Monoclinic Zn2Cr3MnO8 from first principles

The starting structure is that of Zn2Cr3FeO8 (R-3m), with Fe replaced by Mn.

Method
VASP relaxed the atoms and the lattice in PBE+U, with PBE PAW potentials (O, Cr_pv, Mn_pv, Zn), a 520 eV cutoff, Gaussian smearing of 0.05 eV, U = 3.7 eV on Cr d, U = 3.9 eV on Mn d and 5×5×5 k-points along the computed cell's own vectors. r2SCAN was run once at that geometry, with no U, from the same starting spins. Its potential for Cr has the 3p shell in the core. The spins are collinear and spin–orbit coupling is left out, so no moment has an orbital part. An atom's moment is the part within a sphere round it, so the atoms' moments needn't add up to the cell's. In a test, such moments on V to Ni lay typically 0.2 to 0.4 μB from measured ordered moments. In a test, a search of spin orders like the one below ended with antiparallel spins for three in four known antiferromagnets, and with parallel ones for seven in eight ferromagnets.

Computing times, on virtual CPUs of a shared server
Method | k-points | Work | Runs | Total CPU time
PBE+U (VASP) | 5×5×5 | 1 cell of 14 atoms, relaxed | 10 | 5.9 h
r2SCAN (VASP) | 5×5×5 | 1 cell of 14 atoms, fixed geometry | 1 | 39 min
A total includes any relaxation, mostly from another method's geometry, and further runs for band edges, spin states, other properties or references, whose cells and meshes can differ.

A machine-learned potential finds that the relaxed structure, once disturbed, distorts and gains about 9 meV per atom or more. The PBE+U formation energy is against the pure elements, each relaxed by the same method but with no U on Cr or Mn. It includes the fitted corrections of Wang et al. (2021) that the Materials Project uses: −0.687 eV for each O, −1.999 eV for each Cr and −1.668 eV for each Mn. In a test on known compounds, such values lay typically 0.05 eV per atom from measured enthalpies, and over 0.18 in one case of ten. It doesn't show whether the crystal is stable against other compounds.

Results
Property | Method and value
Net spin moment of the 14-atom cell | PBE+U gives 1.00 μB, r2SCAN gives 1.00 μB
Formation energy | PBE+U gives −2.186 eV/atom
Volume | PBE+U gives 10.94 Å³ per atom

In PBE+U the state given has antiparallel spins that don't cancel, and a gap at the computed k-points. Its spins started with sizes of 4 μB on Cr and 5 μB on Mn. The crystal was first relaxed from a start with parallel spins, and two other patterns of signs were then tried at that geometry. The lower lay 15 meV per atom of Cr or Mn below the first state, so it was relaxed in its turn and is the one given. The first had parallel spins, with a net moment of 13.00 μB for this cell. An order that wasn't tried may lie lower. The relaxation kept the symmetry of the atoms and their starting spins. Any distortions of under 0.02 Å were then averaged out. The crystal started in the space group R-3m and ended in C2/m. That change may belong to this one state at 0 K, and need not be seen in a sample.

Structure
The crystal is monoclinic, C2/m (No. 12), with a = 10.312 Å, b = 6.044 Å, c = 6.083 Å, β = 126.1°. These and the sites are of the conventional cell, and the computed one has 14 atoms.

Element | Site | Position | Spin moment in PBE+U (μB) | Spin moment in r2SCAN (μB)
O | 4i | 0.2568, 0, 0.7302 | 0.01 | 0.00
O | 8j | 0.0087, 0.2707, 0.2498 | 0.01 | 0.02
O | 4i | 0.2666, 0, 0.2910 | −0.02 | −0.01
Cr | 4f | 1/4, 1/4, 1/2 | −2.93 | −2.86
Cr | 2b | 0, 1/2, 0 | 2.91 | 2.83
Mn | 2d | 0, 1/2, 1/2 | 3.88 | 3.76
Zn | 4i | 0.8743, 0, 0.1237 | 0.00 | 0.00